Crystal record: Ag2ScInS4 (I-4)

This crystal was modelled from AgInS2 (I-42d) by making a 1 + 1 superlattice of In and Sc (001) planes.

Method
Structure relaxed by HSE06 in the program VASP. Relaxed separately: r2SCAN (VASP) and the machine-learned potential PET-MAD-S 1.6.

Computing times, on virtual CPUs of a shared Intel Xeon server
Method | k-points | One run
HSE06 (VASP) | 3×3×3 | not given
r2SCAN (VASP) | 5×5×5 | not given
SCAN (GPAW) | 5×5×5 | 7.3 min on 6 CPUs
HLE17 (VASP) | 5×5×5 | not given
PBE0 (VASP) | 3×3×3 | not given
PET-MAD-S 1.6 | n/a | under 1 s on 1 CPU
One run is the wall time to compute the 8-atom cell from scratch, at fixed geometry with those k-points, plus any analysis of its bands, orbitals and charges, which differs between methods. Semilocal runs correct the energies, forces and stresses of HSE06 (VASP) for a coarse k-mesh, and a single run's time leaves them out.

The formation energy's elemental references include the S8 molecule. The HSE06 k-mesh is coarse, which can put its gap about 0.05 eV off.

Structure
{"space_group": "I-4 (No. 82)", "abc_angstrom": [5.861, 5.861, 11.473], "angles": [90, 90, 90], "sites": [["S", "8g", 0.2494, 0.2677, 0.1257], ["Ag", "2d", 0.5, 0, 0.25], ["Ag", "2a", 0, 0, 0], ["Sc", "2c", 0, 0.5, 0.25], ["In", "2b", 0, 0, 0.5]]}

Sc has 4 S at 2.45 Å; In has 4 S at 2.47 Å; Ag has 4 S at 2.58 Å.

Stability
At 0 K, PET-MAD-S 1.6 finds no imaginary vibration in a supercell of 64 atoms.

Properties
Property | Method and value
Band gap (eV) | HSE06 gives 2.67, r2SCAN gives 1.92
Formation energy (eV/atom) | HSE06 gives −0.908, r2SCAN gives −0.933, PET-MAD-S 1.6 gives −0.951
Volume per atom (Å³) | HSE06 gives 24.63, r2SCAN gives 24.39, PET-MAD-S 1.6 gives 24.40
Bulk modulus (GPa) | PET-MAD-S 1.6 gives 54
Harmonic-mean electron mass (m_e) | HSE06 gives 0.368, r2SCAN gives 0.390
Harmonic-mean hole mass (m_e) | HSE06 gives 2.10, r2SCAN gives 2.09

In HSE06 the gap is indirect. HLE17 in the program VASP disagrees on the harmonic-mean electron mass, giving 1.207 m_e.